Crystal record: CuSbCl4 (C2/m)

The starting structure is that of NiCl2 (R-3m), with Ni replaced by equal parts of Cu and Sb in one ordered arrangement.

Method
VASP relaxed the cell in PBE+D3(BJ), with PBE PAW potentials (Cl, Cu, Sb), a 500 eV cutoff, Gaussian smearing of 0.02 eV. That geometry also served for the hybrid B3PW91 (PySCF). A copy was also relaxed with the machine-learned potential PET-OMAD-S+D3(BJ).

Computing times, on virtual CPUs of a shared server
Method | k-points | One run
PBE+D3(BJ) (VASP) | 7×7×4 | not given
r2SCAN+D3(BJ) (GPAW) | 7×7×4 | 7.6 min on 8 CPUs
B3PW91 (PySCF) | 4×4×2 | not given
PET-OMAD-S+D3(BJ) | n/a | under 1 s on 1 CPU
One run is the wall time to compute the 6-atom cell from scratch, at fixed geometry with those k-points, plus any analysis of its bands, orbitals and charges, which differs between methods.

A machine-learned potential finds that this structure, once disturbed, distorts and gains at least 49 meV per atom. In PBE+D3(BJ), the conduction edge lies off the points of symmetry and was only roughly located, which at times puts the electron mass 10% or more off.

Structure
The crystal is monoclinic, C2/m (No. 12), with a = 11.963 Å, b = 3.755 Å, c = 6.646 Å, β = 96.1°. Its sites are Cl 4i (0.6083, 0, 0.368), 4i (0.8635, 0, 0.129); Cu 2c (0, 0, 1/2); Sb 2b (0, 1/2, 0). Cu has 6 Cl at 2.49 to 2.81 Å; Sb has 6 Cl at 2.65 to 2.69 Å.

Stability
At 0 K, local-orbital LDA in the program CP2K finds it unstable, with imaginary vibration at the zone centre (down to 67i cm⁻¹).

Properties
Property | Method and value
Band gap (eV) | PBE+D3(BJ) gives 0.61, B3PW91 gives 1.90
Formation energy (eV/atom) | PBE+D3(BJ) gives −0.689, PET-OMAD-S+D3(BJ) gives −0.673
Volume per atom (Å³) | PBE+D3(BJ) gives 24.74, PET-OMAD-S+D3(BJ) gives 22.58
Harmonic-mean electron mass (m_e) | PBE+D3(BJ) gives 0.707
Highest TO phonon at Γ (cm⁻¹) | PET-OMAD-S+D3(BJ) gives 253

In PBE+D3(BJ) the gap is nearly direct; the valence edge is mainly Cu d; the conduction edge is mainly Sb p.